Relaxed structures: Nb2NiAl3

Biaxial strain was applied to Nb2NiAl3 in the (10-10) plane. Positive strain is tensile. Indices refer to the conventional cell of the ordered crystal (P63/mmc). The atoms and the rest of the lattice relaxed, so that the only stress is the imposed one.

Nb2NiAl3 (P63/mmc), relaxed in PBEsol (VASP):
{"group": "P6_3/mmc", "cell": {"a": 5.115, "c": 7.725}, "sites": [["Al", "6h", 0.168, 0.336, 0.75], ["Nb", "4f", "1/3", "2/3", 0.0707], ["Ni", "2a", 0, 0, 0]]}

Nb2NiAl3 (P63/mmc), -2.4% biaxial strain in the (10-10) plane, relaxed in r2SCAN (VASP):
{"group": "Cmcm", "cell": {"a": 5.0, "b": 8.989, "c": 7.601}, "sites": [["Al", "4c", 0, 0.1678, 0.25], ["Al", "8g", 0.2481, 0.4157, 0.25], ["Nb", "8f", 0, 0.3328, 0.5701], ["Ni", "4a", 0, 0, 0]]}

Nb2NiAl3 (P63/mmc), -2.4% biaxial strain in the (10-10) plane, relaxed in PBEsol (VASP):
{"group": "Cmcm", "cell": {"a": 4.992, "b": 8.981, "c": 7.54}, "sites": [["Al", "4c", 0, 0.1681, 0.25], ["Al", "8g", 0.2477, 0.4154, 0.25], ["Nb", "8f", 0, 0.333, 0.5708], ["Ni", "4a", 0, 0, 0]]}

Nb2NiAl3 (P63/mmc), -1.2% biaxial strain in the (10-10) plane, relaxed in r2SCAN (VASP):
{"group": "Cmcm", "cell": {"a": 5.061, "b": 8.93, "c": 7.694}, "sites": [["Al", "4c", 0, 0.1677, 0.25], ["Al", "8g", 0.2483, 0.416, 0.25], ["Nb", "8f", 0, 0.333, 0.57], ["Ni", "4a", 0, 0, 0]]}

Nb2NiAl3 (P63/mmc), -1.2% biaxial strain in the (10-10) plane, relaxed in PBEsol (VASP):
{"group": "Cmcm", "cell": {"a": 5.054, "b": 8.919, "c": 7.632}, "sites": [["Al", "4c", 0, 0.1681, 0.25], ["Al", "8g", 0.2478, 0.4157, 0.25], ["Nb", "8f", 0, 0.3331, 0.5708], ["Ni", "4a", 0, 0, 0]]}

Nb2NiAl3 (P63/mmc), +1.2% biaxial strain in the (10-10) plane, relaxed in r2SCAN (VASP):
{"group": "Cmcm", "cell": {"a": 5.184, "b": 8.817, "c": 7.881}, "sites": [["Al", "4c", 0, 0.1675, 0.25], ["Al", "8g", 0.2488, 0.4163, 0.25], ["Nb", "8f", 0, 0.3337, 0.5697], ["Ni", "4a", 0, 0, 0]]}

Nb2NiAl3 (P63/mmc), +1.2% biaxial strain in the (10-10) plane, relaxed in PBEsol (VASP):
{"group": "Cmcm", "cell": {"a": 5.176, "b": 8.802, "c": 7.818}, "sites": [["Al", "4c", 0, 0.1679, 0.25], ["Al", "8g", 0.2482, 0.4162, 0.25], ["Nb", "8f", 0, 0.3336, 0.5706], ["Ni", "4a", 0, 0, 0]]}

Nb2NiAl3 (P63/mmc), +2.4% biaxial strain in the (10-10) plane, relaxed in r2SCAN (VASP):
{"group": "Cmcm", "cell": {"a": 5.246, "b": 8.764, "c": 7.974}, "sites": [["Al", "4c", 0, 0.1674, 0.25], ["Al", "8g", 0.249, 0.4164, 0.25], ["Nb", "8f", 0, 0.3342, 0.5696], ["Ni", "4a", 0, 0, 0]]}

Nb2NiAl3 (P63/mmc), +2.4% biaxial strain in the (10-10) plane, relaxed in PBEsol (VASP):
{"group": "Cmcm", "cell": {"a": 5.238, "b": 8.746, "c": 7.91}, "sites": [["Al", "4c", 0, 0.1677, 0.25], ["Al", "8g", 0.2485, 0.4162, 0.25], ["Nb", "8f", 0, 0.3341, 0.5704], ["Ni", "4a", 0, 0, 0]]}

Nb2NiAl3 (P63/mmc), +2.4% biaxial strain in the (10-10) plane, other dimensions held, relaxed in r2SCAN (VASP):
{"group": "Cmcm", "cell": {"a": 5.246, "b": 8.873, "c": 7.974}, "sites": [["Al", "4c", 0, 0.1673, 0.25], ["Al", "8g", 0.249, 0.4163, 0.25], ["Nb", "8f", 0, 0.3339, 0.57], ["Ni", "4a", 0, 0, 0]]}

Nb2NiAl3 (P63/mmc), +2.4% biaxial strain in the (10-10) plane, other dimensions held, relaxed in PBEsol (VASP):
{"group": "Cmcm", "cell": {"a": 5.238, "b": 8.86, "c": 7.91}, "sites": [["Al", "4c", 0, 0.1677, 0.25], ["Al", "8g", 0.2484, 0.4162, 0.25], ["Nb", "8f", 0, 0.3338, 0.5709], ["Ni", "4a", 0, 0, 0]]}
